Relaxed structures: BeO

In BeO, every O atom was replaced by S or Te. Each began in the structure of BeO, and the atoms and the lattice relaxed within its symmetry.

BeO (P63mc), relaxed in r2SCAN (GPAW):
{"group": "P6_3mc", "cell": {"a": 2.709, "c": 4.399}, "sites": [["Be", "2b", "1/3", "2/3", 0.9998], ["O", "2b", "1/3", "2/3", 0.3777]]}
